Crystal record: RbMo2O6 (Fd-3m)

This crystal was derived from CsW2O6 (Fd-3m) by replacing Cs by Rb, then replacing W by Mo.

Structure relaxed by LDA in the program Quantum ESPRESSO. Relaxed separately: the machine-learned potential PET-OMat-S.

Computing times, on virtual CPUs of a shared server
Method | k-points | One run
LDA (Quantum ESPRESSO) | 5×5×5 | 2.5 min on 8 CPUs
PET-OMat-S | n/a | under 1 s on 1 CPU
One run is the wall time to compute the 18-atom cell from scratch, at fixed geometry with those k-points, plus any analysis of its bands, orbitals and charges, which differs between methods.

A machine-learned potential finds that this structure, once disturbed, distorts and gains at least 22 meV per atom. The density of states is a broadened average over interpolated bands, and can be 20% or more from the value at the Fermi level itself. The orbitals' densities at the program's own Fermi level add up to more than the LDA density of states. Two such values in three are over 10% too low, and some by half. LDA often misses the gap of magnetic compounds like this one. The spins were started parallel, and another order may lie lower. A review of the runs doubts the density of states, as the average over energy may be centred away from the program's own Fermi level.

Property | Method and value
Formation energy (eV/atom) | LDA gives −2.317
Spin moment per atom (μB) | LDA gives 0.09
Volume per atom (Å³) | LDA gives 14.66, PET-OMat-S gives 15.53
Density of states within 0.4 eV of E_F (states/eV per atom) | LDA gives 0.48

It has no band gap in LDA, and the states at the Fermi level are mainly Mo d and O p.

At 0 K, PET-OMat-S finds it unstable, with imaginary vibration at the zone centre (down to 985i cm⁻¹).

The crystal is cubic (Fd-3m). Its primitive cell in extended XYZ format, in Å:
18
Lattice="-3.5998 -3.5998 5.0908 -3.5998 3.5998 5.0908 -7.1995 0 0" pbc="T T T"
O -9.46 1.339 7.636
O -5.861 1.339 5.091
O -10.799 0 5.743
O -9.46 -1.339 7.636
O -12.138 1.339 7.636
O -10.799 0 9.53
O -12.138 -1.339 7.636
O -5.861 -1.339 5.091
O -8.538 1.339 5.091
O -8.538 -1.339 5.091
O -7.2 0 3.197
O -7.2 0 6.984
Rb 0 0 0
Rb -3.6 0 2.545
Mo -7.2 1.8 3.818
Mo -8.999 0 6.364
Mo -7.2 -1.8 3.818
Mo -5.4 0 6.364